Crystal record: Mg4AlSb (R-3m)

The starting structure is that of Mg2Sn (Fm-3m), with Sn replaced by equal parts of Al and Sb in one ordered arrangement.

Method
VASP relaxed the cell in PBEsol, with PBE PAW potentials (Mg, Al, Sb), a 370 eV cutoff, Gaussian smearing of 0.1 eV. A copy was also relaxed with the machine-learned potential PET-MAD-S 1.6.

Computing times, on virtual CPUs of a shared server
Method | k-points | One run
PBEsol (VASP) | 9×9×9 | 69 s on 1 CPU
PET-MAD-S 1.6 | n/a | under 1 s on 1 CPU
One run is the wall time to compute the 6-atom cell from scratch, at fixed geometry with those k-points, plus any analysis of its bands, orbitals and charges, which differs between methods.

The density of states is a broadened average over interpolated bands, and can be 20% or more from the value at the Fermi level itself.

Structure
The crystal is trigonal (R-3m). Its primitive cell in fractional coordinates:
a, b, c = 4.688, 4.688, 8.335 Å; α, β, γ = 90°, 106.33°, 60°
Mg 0.2313 0.3843 0.847
Mg 0.7357 0.1322 0.6036
Mg 0.2643 0.8678 0.3964
Mg 0.7687 0.6157 0.153
Al 0 0.5 0.5
Sb 0 0 0

Properties
Property | PBEsol | PET-MAD-S 1.6
Formation energy (eV/atom) | −0.090 | −0.168
Volume per atom (Å³) | 25.01 | 24.97
Bulk modulus (GPa) | n/a | 44
Density of states at E_F (states/eV per atom) | 0.24 | n/a
Highest phonon at Γ (cm⁻¹) | 313 | 317

It has no band gap in PBEsol.

Stability
At 0 K, PBEsol finds no imaginary vibration at the zone centre.